Computed properties of Rb3KI4 (Pm-3m)

Rb3KI4 was derived from KI (Fm-3m) by replacing 75% of the K by Rb in an ordered pattern.

PBEsol: plane-wave DFT (VASP), gave the structure
PBE0@PBE: hybrid DFT (GPAW), at the PBEsol geometry

Computing times, on virtual CPUs of a shared server
Method | k-points | One run
PBEsol (VASP) | 3×3×3 | not given
PBE0@PBE (GPAW) | 2×2×2 | 65 s on 2 CPUs
One run is the wall time to compute the 8-atom cell from scratch, at fixed geometry with those k-points, plus any analysis of its bands, orbitals and charges, which differs between methods.

Spin-orbit coupling is left out of the properties listed below, though the crystal holds I. The thermal expansion is from quasi-harmonic theory to first order, for the perfect crystal. Against 85 measured crystals, PBEsol's mean coefficient was typically 8% off in insulators and 12% in metals, mostly too low, and one time in ten a quarter off or more. The phonons were computed in supercells, with k-meshes of their own. The learned potential's expansion is only a rough guide: typically 10% off PBEsol's, and at times a third or more. The heat capacity is that of harmonic phonons and any free electrons at the static lattice, with the work of expansion. Against 97 measured crystals, PBEsol's heat capacity was typically 1.5% off, and one time in ten 5% or more.

The crystal is cubic (Pm-3m). Its primitive cell in POSCAR format:
Rb3KI4
1.0
0 0 -7.2369
0 -7.2369 0
-7.2369 0 0
Rb K I
3 1 4
Direct
0 0 0
0 0.5 0.5
0.5 0 0.5
0.5 0.5 0
0.5 0.5 0.5
0.5 0 0
0 0.5 0
0 0 0.5

Band gap (eV): PBEsol gives 3.78, PBE0@PBE gives 5.62
Volume per atom (Å³): PBEsol gives 47.38
Mean linear thermal expansion coefficient at 300 K (10⁻⁶/K): PBEsol gives 41.6
Heat capacity at constant pressure at 300 K (J/(K·mol of atoms)): PBEsol gives 26.3

In PBEsol the gap is direct in this ordered cell; the valence edge is mainly I p; the conduction edge is mainly I s and Rb s. Local-orbital PBE in the program CP2K disagrees on the volume per atom, giving 51.45 Å³.

At 0 K, PBEsol finds a vibration that is very soft or unstable, though local-orbital PBE in the program CP2K finds no imaginary vibration at the zone centre. Its PBEsol energy of mixing from KI and RbI in the Fm-3m structure is +4 meV/atom.